Crystal record: BaFe2PAs (I4mm)

The starting structure is that of BaFe2As2 (I4/mmm), with 1/2 of the As replaced by P in one ordered arrangement.

Method
The geometry is from PBE (VASP, 450 eV cutoff) under symmetry constraints. Values from the machine-learned potential SevenNet-l3i5 follow a separate relaxation.

Computing times, on virtual CPUs of a shared server
Method | k-points | One run
PBE (VASP) | 10×10×10 | 95 s on 1 CPU
SevenNet-l3i5 | n/a | under 1 s on 1 CPU
One run is the wall time to compute the 5-atom cell from scratch, at fixed geometry with those k-points, plus any analysis of its bands, orbitals and charges, which differs between methods.

The density of states is a broadened average over interpolated bands, and can be 20% or more from the value at the Fermi level itself. The properties listed below are for a state with no moment on Fe. The formation energy's elemental references include orthorhombic P.

Properties
Property | PBE | SevenNet-l3i5
Formation energy (eV/atom) | −0.683 | −0.732
Volume per atom (Å³) | 18.98 | 19.09
Bulk modulus (GPa) | n/a | 74
Density of states at E_F (states/eV per atom) | 0.58 | n/a
Highest phonon at Γ (cm⁻¹) | 400 | 402

It has no band gap in PBE, and the states at the Fermi level are mainly Fe d.

Stability
At 0 K, PBE finds no imaginary vibration at the zone centre.

Structure
The crystal is tetragonal (I4mm). Its primitive cell in fractional coordinates:
a, b, c = 3.888, 3.888, 6.855 Å; α, β, γ = 106.48°, 73.52°, 90°
P 0.6618 0.3382 0.6763
Fe 0.7441 0.7559 0.5118
Fe 0.2441 0.2559 0.5118
As 0.3455 0.6545 0.3091
Ba 0.0045 0.9955 0.9909